Pb4SSe2Te (R3m)

The starting structure is that of PbSe (Fm-3m), with 1/4 of the Se replaced by Te and 1/4 of the Se replaced by S in one ordered arrangement.

How was it computed?
The geometry is from PBE (VASP, 450 eV cutoff) under symmetry constraints. Single-point runs followed with LAK (VASP). Values from the machine-learned potential PET-OMat-S follow a separate relaxation.

Computing times, on virtual CPUs of a shared server
Method | k-points | One run
PBE (VASP) | 7×7×7 | 4.3 min on 1 CPU
LAK (VASP) | 7×7×7 | 4.1 min on 2 CPUs
PET-OMat-S | n/a | under 1 s on 1 CPU
One run is the wall time to compute the 8-atom cell from scratch, at fixed geometry with those k-points, plus any analysis of its bands, orbitals and charges, which differs between methods.

Spin-orbit coupling is left out of the properties listed below, though the crystal holds Pb and Te. The formation energy's elemental references include the S8 molecule.

What does the calculation predict?
Band gap (eV): PBE gives 0.54, LAK gives 1.11
Formation energy (eV/atom): PBE gives −0.514, PET-OMat-S gives −0.515
Volume per atom (Å³): PBE gives 30.53, PET-OMat-S gives 30.54
Bulk modulus (GPa): PET-OMat-S gives 43

In PBE the gap is nearly direct; the valence edge is mainly Pb s and Se p; the conduction edge is mainly Pb p. The tight-binding model GFN1-xTB disagrees on the volume per atom, giving 26.28 Å³.

What is known of its stability?
At 0 K, PET-OMat-S finds no imaginary vibration in a supercell of 32 atoms.

Where are the atoms?
The crystal is trigonal (R3m). Its primitive cell in fractional coordinates:
a, b, c = 4.419, 4.419, 14.665 Å; α, β, γ = 90°, 98.67°, 120°
S 0.755 0.3775 0.1325
Se 0.7454 0.8727 0.6181
Se 0.2473 0.1236 0.3709
Te 0.2532 0.6266 0.8798
Pb 0.0123 0.0062 0.0185
Pb 0.4934 0.2467 0.7401
Pb 0.9958 0.4979 0.4937
Pb 0.4976 0.7488 0.2464